Relaxed structures: Mg4H7F

A uniaxial stress strained Mg4H7F along [010]. Positive strain is tensile. Indices refer to the conventional cell of the ordered crystal (Amm2). On the tetragonal axes of the simpler crystal in which H and F aren't told apart, [010] is of the type <110>. The atoms and the rest of the lattice relaxed, so that the only stress is the imposed one.

Mg4H7F (Amm2), -0.5% uniaxial strain along [010], relaxed in PBEsol (VASP):
{"group": "Amm2", "cell": {"a": 6.035, "b": 6.299, "c": 6.394}, "sites": [["F", "2b", 0.5, 0, 0.1976], ["H", "2a", 0, 0, 0.1939], ["H", "2a", 0, 0, 0.8023], ["H", "2b", 0.5, 0, 0.8037], ["H", "8f", 0.2484, 0.1953, 0.5012], ["Mg", "2a", 0, 0, 0.4979], ["Mg", "2b", 0.5, 0, 0.5053], ["Mg", "4c", 0.2473, 0, 0.9973]]}

Mg4H7F (Amm2), -1% uniaxial strain along [010], relaxed in PBEsol (VASP):
{"group": "Amm2", "cell": {"a": 6.043, "b": 6.267, "c": 6.393}, "sites": [["F", "2b", 0.5, 0, 0.1976], ["H", "2a", 0, 0, 0.1939], ["H", "2a", 0, 0, 0.8023], ["H", "2b", 0.5, 0, 0.8036], ["H", "8f", 0.2484, 0.1951, 0.5012], ["Mg", "2a", 0, 0, 0.4979], ["Mg", "2b", 0.5, 0, 0.5054], ["Mg", "4c", 0.2473, 0, 0.9973]]}

Mg4H7F (Amm2), -1.5% uniaxial strain along [010], relaxed in PBEsol (VASP):
{"group": "Amm2", "cell": {"a": 6.05, "b": 6.236, "c": 6.392}, "sites": [["F", "2b", 0.5, 0, 0.1977], ["H", "2a", 0, 0, 0.1939], ["H", "2a", 0, 0, 0.8023], ["H", "2b", 0.5, 0, 0.8036], ["H", "8f", 0.2484, 0.1949, 0.5011], ["Mg", "2a", 0, 0, 0.498], ["Mg", "2b", 0.5, 0, 0.5054], ["Mg", "4c", 0.2473, 0, 0.9973]]}

Mg4H7F (Amm2), -1.5% uniaxial strain along [010], other dimensions held, relaxed in PBEsol (VASP):
{"group": "Amm2", "cell": {"a": 6.028, "b": 6.236, "c": 6.395}, "sites": [["F", "2b", 0.5, 0, 0.1979], ["H", "2a", 0, 0, 0.194], ["H", "2a", 0, 0, 0.8021], ["H", "2b", 0.5, 0, 0.8036], ["H", "8f", 0.2484, 0.195, 0.5012], ["Mg", "2a", 0, 0, 0.4979], ["Mg", "2b", 0.5, 0, 0.5055], ["Mg", "4c", 0.2473, 0, 0.9972]]}
